Relaxed structures: Ti2P

In Ti2P, every P atom was replaced by As or Sb. Each began in the structure of Ti2P, and the atoms and the lattice relaxed within its symmetry.

Ti2P (Pnma), relaxed in r2SCAN (VASP):
{"group": "Pnma", "cell": {"a": 6.466, "b": 3.435, "c": 7.958}, "sites": [["P", "4c", 0.2477, 0.75, 0.6372], ["Ti", "4c", 0.039, 0.25, 0.8296], ["Ti", "4c", 0.1384, 0.25, 0.4365]]}

Ti2P (Pnma), relaxed in MS0 (VASP):
{"group": "Pnma", "cell": {"a": 6.45, "b": 3.452, "c": 7.964}, "sites": [["P", "4c", 0.2492, 0.75, 0.6357], ["Ti", "4c", 0.0409, 0.25, 0.8284], ["Ti", "4c", 0.1386, 0.25, 0.4358]]}

Ti2As (Pnma), relaxed in r2SCAN (VASP):
{"group": "Pnma", "cell": {"a": 6.628, "b": 3.523, "c": 8.21}, "sites": [["As", "4c", 0.2456, 0.25, 0.1374], ["Ti", "4c", 0.0484, 0.25, 0.8299], ["Ti", "4c", 0.1349, 0.25, 0.4372]]}

Ti2As (Pnma), relaxed in PBEsol (VASP):
{"group": "Pnma", "cell": {"a": 6.576, "b": 3.48, "c": 8.15}, "sites": [["As", "4c", 0.2453, 0.25, 0.1374], ["Ti", "4c", 0.0489, 0.25, 0.8298], ["Ti", "4c", 0.1343, 0.25, 0.4368]]}

Ti2As (Pnma), relaxed in MS0 (VASP):
{"group": "Pnma", "cell": {"a": 6.595, "b": 3.528, "c": 8.197}, "sites": [["As", "4c", 0.2433, 0.25, 0.137], ["Ti", "4c", 0.0522, 0.25, 0.8302], ["Ti", "4c", 0.1343, 0.25, 0.4375]]}

Ti2Sb (Pnma), relaxed in r2SCAN (VASP):
{"group": "Pnma", "cell": {"a": 6.981, "b": 3.71, "c": 8.716}, "sites": [["Sb", "4c", 0.2242, 0.25, 0.1235], ["Ti", "4c", 0.0705, 0.25, 0.812], ["Ti", "4c", 0.1246, 0.25, 0.429]]}

Ti2Sb (Pnma), relaxed in PBEsol (VASP):
{"group": "Pnma", "cell": {"a": 6.947, "b": 3.639, "c": 8.663}, "sites": [["Sb", "4c", 0.2236, 0.25, 0.1227], ["Ti", "4c", 0.0705, 0.25, 0.8112], ["Ti", "4c", 0.1229, 0.25, 0.4274]]}

Ti2Sb (Pnma), relaxed in MS0 (VASP):
{"group": "Pnma", "cell": {"a": 6.969, "b": 3.675, "c": 8.727}, "sites": [["Sb", "4c", 0.2236, 0.25, 0.1236], ["Ti", "4c", 0.0729, 0.25, 0.8139], ["Ti", "4c", 0.1244, 0.25, 0.4282]]}

Ti2As (Pnma), held on the lattice of Ti2P, relaxed in r2SCAN (VASP):
{"group": "Pnma", "cell": {"a": 6.466, "b": 3.435, "c": 7.958}, "sites": [["As", "4c", 0.2426, 0.25, 0.1363], ["Ti", "4c", 0.0508, 0.25, 0.83], ["Ti", "4c", 0.1336, 0.25, 0.4367]]}

Ti2As (Pnma), held on the lattice of Ti2P, relaxed in PBEsol (VASP):
{"group": "Pnma", "cell": {"a": 6.408, "b": 3.395, "c": 7.898}, "sites": [["As", "4c", 0.2418, 0.25, 0.1364], ["Ti", "4c", 0.0518, 0.25, 0.83], ["Ti", "4c", 0.1329, 0.25, 0.4366]]}

Ti2As (Pnma), held on the lattice of Ti2P, relaxed in MS0 (VASP):
{"group": "Pnma", "cell": {"a": 6.45, "b": 3.452, "c": 7.963}, "sites": [["As", "4c", 0.2412, 0.25, 0.1339], ["Ti", "4c", 0.0524, 0.25, 0.8275], ["Ti", "4c", 0.1345, 0.25, 0.4353]]}
